Relaxed structures: KLiBi2O6

One point defect at a time was put into KLiBi2O6: Li-on-Bi antisite (site 2 of 2); Li interstitial; Bi interstitial. The perfect cell has 30 atoms. Its lattice was held, and the atoms relaxed.

A neutral Li-on-Bi antisite (site 2 of 2) in KLiBi2O6 (R3), 30-atom cell, relaxed in PBEsol (VASP):
30
Lattice="2.8676 -4.9668 0 5.7351 0 0 0 0 14.4198" pbc="T T T"
K 5.735 -3.311 1.165
O 3.225 -3.383 1.339
O 1.193 -1.101 1.339
O 4.185 -0.483 1.339
Bi 2.868 -1.656 2.497
Li 0 0 2.899
O 1.887 -3.106 3.736
O 4.614 -1.779 3.736
O 2.102 -0.082 3.736
Bi 5.735 -3.311 4.728
K 2.868 -1.656 5.964
O 4.544 -4.458 6.783
O 7.324 -3.769 6.783
O 5.337 -1.706 6.783
Li 0 0 7.494
O 4.672 -4.562 8.135
O 7.35 -3.607 8.135
O 5.184 -1.765 8.135
Li 5.735 -3.311 9.282
Bi 2.868 -1.656 9.545
O 6.035 -4.874 10.639
O 4.231 -2.79 10.639
O 6.939 -2.27 10.639
K 0 0 10.898
Bi 5.735 -3.311 12.084
O 4.671 -4.814 13.233
O 7.568 -3.481 13.233
O 4.966 -1.639 13.233
Li 2.868 -1.656 13.407
Bi 0 0 14.391

A neutral Li interstitial in KLiBi2O6 (R3), 30-atom cell, relaxed in PBEsol (VASP):
31
Lattice="2.8676 -4.9668 0 5.7351 0 0 0 0 14.4198" pbc="T T T"
Li 2.868 -1.656 0.112
Bi 0 0 0.051
K 5.735 -3.311 1.321
O 3.163 -3.293 1.382
O 1.302 -1.093 1.382
O 4.138 -0.581 1.382
Bi 2.868 -1.656 2.728
Li 0 0 3.062
O 4.972 -4.951 3.802
O 7.536 -3.152 3.802
O 4.697 -1.831 3.802
Bi 5.735 -3.311 4.919
K 2.868 -1.656 6.146
O 6.859 -4.419 6.325
O 4.214 -3.731 6.325
O 6.132 -1.784 6.325
Bi 0 0 7.337
Li 5.735 -3.311 7.84
O 2.171 -3.34 8.547
O 4.674 -1.417 8.547
O 1.757 -0.21 8.547
Bi 2.868 -1.656 9.596
K 0 0 10.837
O 4.023 -2.732 11.059
O 1.357 -2.118 11.059
O 3.222 -0.116 11.059
Bi 5.735 -3.311 12.136
Li 2.868 -1.656 12.258
O 4.724 -4.806 13.391
O 7.535 -3.44 13.391
O 4.946 -1.688 13.391

A neutral Bi interstitial in KLiBi2O6 (R3), 30-atom cell, relaxed in PBEsol (VASP):
31
Lattice="2.8676 -4.9668 0 5.7351 0 0 0 0 14.4198" pbc="T T T"
Bi 5.733 -0.049 0.185
O 3.98 -0.683 1.123
O 3.074 -3.242 1.192
O 1.358 -1.243 1.186
K 5.688 -3.359 1.516
Bi 2.89 -1.68 2.957
O 4.871 -4.784 3.646
O 7.451 -3.278 3.942
O 4.849 -1.719 3.988
Li 2.929 -4.879 4.249
Bi 5.661 -3.381 5.003
O 3.818 -4.083 5.888
K 2.759 -1.821 6.298
O 6.676 -4.566 6.46
O 5.977 -1.996 6.55
Bi 5.628 -0.098 7.392
Li 5.887 -3.375 8.046
O 1.714 -0.185 8.497
O 2.169 -3.328 8.562
O 4.652 -1.454 8.704
Bi 2.784 -1.622 9.645
K 3.067 -4.723 10.653
O 6.152 -4.87 10.786
O 1.297 -1.969 11.105
O 4.01 -2.477 11.217
Bi 5.738 -3.298 12.042
Li 4.332 -0.815 12.045
O 7.437 -4.046 13.117
O 4.6 -4.585 13.391
O 5.303 -1.76 13.437
Bi 2.762 -1.729 13.973
